Computed properties of Cu2ZnGeSe2STe (P1)

Cu2ZnGeSe2STe was modelled from Cu2ZnGeS3Te (Cm) by replacing 66.7% of the S by Se in an ordered pattern.

r2SCAN: meta-GGA DFT (our DFT code), gave the structure
HSE06: hybrid DFT (VASP), at the r2SCAN geometry
PBEsol: plane-wave DFT (our DFT code), relaxed for itself

Computing times, on virtual CPUs of a shared AMD EPYC server
Method | k-points | One run
r2SCAN (our DFT code) | 7×7×7 | 5.4 min on 2 CPUs
PBEsol (our DFT code) | 7×7×7 | 3.3 min on 1 CPU
HSE06 (VASP) | 6×6×6 | not given
One run is the wall time to compute the 8-atom cell from scratch, at fixed geometry with those k-points, plus any analysis of its bands, orbitals and charges, which differs between methods. HSE06 (VASP) takes its exact exchange from every second k-point along each axis.

Spin-orbit coupling is left out of the properties listed below, though the crystal holds Te. The formation energy's elemental references include the S8 molecule. The density of states is a broadened average over interpolated bands, and can be 20% or more from the value at the Fermi level itself.

Property | Method and value
Band gap (eV) | r2SCAN gives 0.13, HSE06 gives 0.78, PBEsol gives 0.00
Formation energy (eV/atom) | r2SCAN gives −0.394, PBEsol gives −0.304
Volume per atom (Å³) | r2SCAN gives 22.18, PBEsol gives 21.74
Density of states within 0.4 eV of E_F (states/eV per atom) | PBEsol gives 0.13

The r2SCAN gap is so narrow that the bands may be crossed or inverted. GAM in the program VASP disagrees on the volume per atom, giving 24.33 Å³.

At 0 K, r2SCAN finds no imaginary vibration at the zone centre. Its r2SCAN energy of mixing from Cu2ZnGeS3Te and Cu2ZnGeSe3Te in the Cm structure is +4 meV/atom.

The crystal is triclinic, P1 (No. 1), with a = 5.616 Å, b = 5.619 Å, c = 6.854 Å, α = 113.4°, β = 113.9°, γ = 90.8°. Its sites are Se (0.136, 0.137, 0.274), (0.885, 0.387, 0.790); S (0.396, 0.898, 0.778); Cu (0.751, 0.779, 0.000), (0.250, 0.221, 0.000); Zn (0.036, 0.521, 0.543); Ge (0.500, 0.020, 0.533); Te (0.625, 0.632, 0.258).